Relaxed structures: FeCu4Al5

Films of FeCu4Al5 with (101) faces were cut to different thicknesses. Each has the bulk's composition, and bare surfaces. Indices refer to the conventional cell of the ordered crystal (P4/mmm). The in-plane lattice was held at the bulk's, and all atoms relaxed.

The (101) surface of FeCu4Al5 (P4/mmm), 5.7 Å film, relaxed in PBEsol (doubtful):
20
Lattice="14.8129 0 0 0 2.9399 0 0 0 18.2177" pbc="T T F"
Al 0.883 0 6.469
Cu 9.056 1.47 6.821
Al 4.399 0 7.012
Al 7.125 0 7.309
Cu 11.749 1.47 7.338
Fe 14.356 1.47 7.704
Cu 2.478 1.47 7.801
Al 10.07 0 8.495
Cu 5.611 1.47 8.865
Al 12.915 0 8.992
Al 0.779 0 9.226
Cu 8.082 1.47 9.352
Al 3.624 0 9.723
Cu 11.216 1.47 10.416
Fe 14.151 1.47 10.514
Al 6.569 0 10.909
Cu 1.945 1.47 10.88
Al 9.294 0 11.206
Cu 4.638 1.47 11.397
Al 12.811 0 11.749

The (101) surface of FeCu4Al5 (P4/mmm), 8.6 Å film, relaxed in PBEsol (doubtful):
30
Lattice="14.8129 0 0 0 2.9399 0 0 0 21.0815" pbc="T T F"
Al 1.347 0 6.706
Cu 8.847 1.47 6.662
Al 4.196 0 7.062
Cu 11.839 1.47 7.183
Al 6.965 0 7.276
Fe 14.591 1.47 7.732
Al 10.073 0 8.166
Cu 2.601 1.47 8.431
Al 12.98 0 8.814
Cu 5.458 1.47 8.792
Cu 8.14 1.47 9.223
Al 0.736 0 9.408
Cu 11.193 1.47 9.971
Al 3.77 0 10.104
Al 6.567 0 10.541
Fe 13.974 1.47 10.541
Al 9.364 0 10.978
Cu 1.942 1.47 11.11
Al 12.398 0 11.674
Cu 4.994 1.47 11.858
Al 0.154 0 12.267
Cu 7.676 1.47 12.29
Cu 10.533 1.47 12.651
Al 3.061 0 12.915
Fe 13.357 1.47 13.349
Al 6.17 0 13.806
Cu 1.296 1.47 13.898
Al 8.938 0 14.02
Al 11.787 0 14.376
Cu 4.287 1.47 14.419

The (101) surface of FeCu4Al5 (P4/mmm), 11.5 Å film, relaxed in PBEsol (doubtful):
40
Lattice="14.8129 0 0 0 2.9399 0 0 0 23.9452" pbc="T T F"
Al 1.319 0 6.684
Cu 8.853 1.47 6.677
Al 4.182 0 6.948
Al 6.949 0 7.213
Cu 11.863 1.47 7.233
Fe 14.626 1.47 7.771
Al 10.087 0 8.186
Cu 2.604 1.47 8.341
Cu 5.413 1.47 8.715
Al 13.022 0 8.843
Cu 8.131 1.47 9.205
Al 0.787 0 9.449
Al 3.724 0 10.032
Cu 11.223 1.47 10.004
Al 6.521 0 10.451
Fe 13.988 1.47 10.567
Al 9.386 0 10.967
Cu 2.013 1.47 11.233
Al 12.409 0 11.704
Cu 4.91 1.47 11.772
Al 0.166 0 12.242
Cu 7.665 1.47 12.174
Cu 10.562 1.47 12.713
Al 3.189 0 12.978
Fe 13.399 1.47 13.378
Al 6.053 0 13.494
Al 8.851 0 13.913
Cu 1.352 1.47 13.941
Al 11.787 0 14.497
Cu 4.444 1.47 14.74
Al 14.366 0 15.102
Cu 7.161 1.47 15.23
Cu 9.97 1.47 15.604
Al 2.487 0 15.76
Fe 12.762 1.47 16.174
Al 5.626 0 16.732
Cu 0.712 1.47 16.712
Al 8.393 0 16.997
Al 11.256 0 17.262
Cu 3.722 1.47 17.268
